Relaxed structures: SnSi5Ge6

One point defect at a time was put into SnSi5Ge6: Ge-on-Si antisite (site 4 of 5); Si vacancy (site 5 of 5); Ge interstitial. The perfect cell has 24 atoms. Its lattice was held, and the atoms relaxed.

SnSi5Ge6 (Pm), relaxed in PBE (GPAW):
{"group": "Pm", "cell": {"a": 6.988, "b": 4.039, "c": 9.884, "beta": 90.01}, "sites": [["Ge", "1a", 0.1675, 0, 0.5816], ["Ge", "1a", 0.4817, 0, 0.2369], ["Ge", "1a", 0.8359, 0, 0.9221], ["Ge", "1b", 0.0171, 0.5, 0.2461], ["Ge", "1b", 0.33, 0.5, 0.9118], ["Ge", "1b", 0.6676, 0.5, 0.6012], ["Si", "1a", 0.1669, 0, 0.3319], ["Si", "1a", 0.4959, 0, 0.992], ["Si", "1a", 0.8376, 0, 0.6748], ["Si", "1b", 0.0032, 0.5, 0.0009], ["Si", "1b", 0.3304, 0.5, 0.6663], ["Sn", "1b", 0.6662, 0.5, 0.3344]]}

A neutral Ge-on-Si antisite (site 4 of 5) in SnSi5Ge6 (Pm), 24-atom cell, relaxed in PBE (GPAW):
24
Lattice="0 8.0781 0 -6.9878 4.0391 0.0007 -0.001 -4.0391 9.8842" pbc="T T T"
Ge -3.623 2.02 2.342
Ge -3.587 6.059 2.328
Ge -6.885 4.009 2.417
Ge -6.885 8.108 2.417
Sn -2.333 0.001 3.306
Sn -2.333 4.038 3.306
Ge -5.823 6.059 3.286
Si -5.823 10.098 3.281
Ge -5.82 2.02 5.75
Ge -5.818 6.059 5.795
Ge -2.324 -0.002 5.941
Ge -2.324 4.041 5.941
Si -4.677 4.034 6.596
Si -4.677 8.083 6.596
Si -1.136 -2.02 6.671
Si -1.142 2.02 6.669
Ge -4.68 0.003 9.018
Ge -4.68 4.036 9.018
Ge -1.147 -2.02 9.115
Ge -1.151 2.02 9.102
Si -3.516 2.02 9.803
Si -3.522 6.059 9.806
Si -6.969 -0.005 9.884
Si -6.969 4.044 9.884

A neutral Si vacancy (site 5 of 5) in SnSi5Ge6 (Pm), 24-atom cell, relaxed in PBE (GPAW):
23
Lattice="0 8.0781 0 -6.9878 4.0391 0.0007 -0.001 -4.0391 9.8842" pbc="T T T"
Ge -3.507 2.02 2.34
Ge -6.89 4.058 2.394
Ge -3.612 6.059 2.363
Ge -6.89 8.059 2.394
Si -5.76 10.098 3.186
Si -5.825 6.059 3.279
Sn -2.299 -0.04 3.44
Sn -2.299 4.079 3.44
Ge -5.541 2.02 5.635
Ge -5.874 6.059 5.758
Ge -2.276 -0.124 6.118
Ge -2.276 4.163 6.118
Si -4.679 4.076 6.617
Si -4.679 8.041 6.617
Si -1.189 2.02 6.691
Ge -1.264 -2.02 8.774
Ge -4.744 0.006 9.046
Ge -4.744 4.033 9.046
Ge -1.165 2.02 9.125
Si -0.071 -0.062 9.821
Si -3.541 2.02 9.815
Si -0.071 4.101 9.821
Si -3.533 6.059 9.766

A neutral Ge interstitial in SnSi5Ge6 (Pm), 24-atom cell, relaxed in PBE (GPAW):
25
Lattice="0 8.0781 0 -6.9878 4.0391 0.0007 -0.001 -4.0391 9.8842" pbc="T T T"
Si -6.923 4.005 0.027
Si -6.923 8.112 0.027
Ge -3.566 2.02 2.137
Ge -3.644 6.059 2.304
Ge -6.774 4.033 2.437
Ge -6.774 8.085 2.437
Si -5.756 2.02 3.321
Sn -2.256 4.1 3.286
Si -5.804 6.059 3.297
Sn -2.256 8.017 3.286
Ge -3.587 2.02 4.831
Ge -5.833 6.059 5.742
Ge -6.094 2.02 5.815
Ge -2.308 -0.076 6.022
Ge -2.308 4.115 6.022
Si -4.738 4.01 6.531
Si -4.738 8.107 6.531
Si -1.136 2.02 6.656
Si -1.233 -2.02 6.931
Ge -4.682 0.032 8.96
Ge -4.682 4.008 8.96
Ge -1.135 2.02 9.11
Ge -1.103 -2.02 9.323
Si -3.517 6.059 9.615
Si -3.507 2.02 9.772
